Relaxed structures: Sn3SiC4

In Sn3SiC4, every Sn atom was replaced by Ti, Zr or Mo. Each began in the structure of Sn3SiC4, and the atoms and the lattice relaxed within its symmetry.

Mo3SiC4 (P-43m), held on the lattice of Sn3SiC4, relaxed in PBEsol (Quantum ESPRESSO):
{"group": "P-43m", "cell": {"a": 4.855}, "sites": [["C", "4e", 0.2408, 0.2408, 0.2408], ["Mo", "3c", 0, 0.5, 0.5], ["Si", "1a", 0, 0, 0]]}
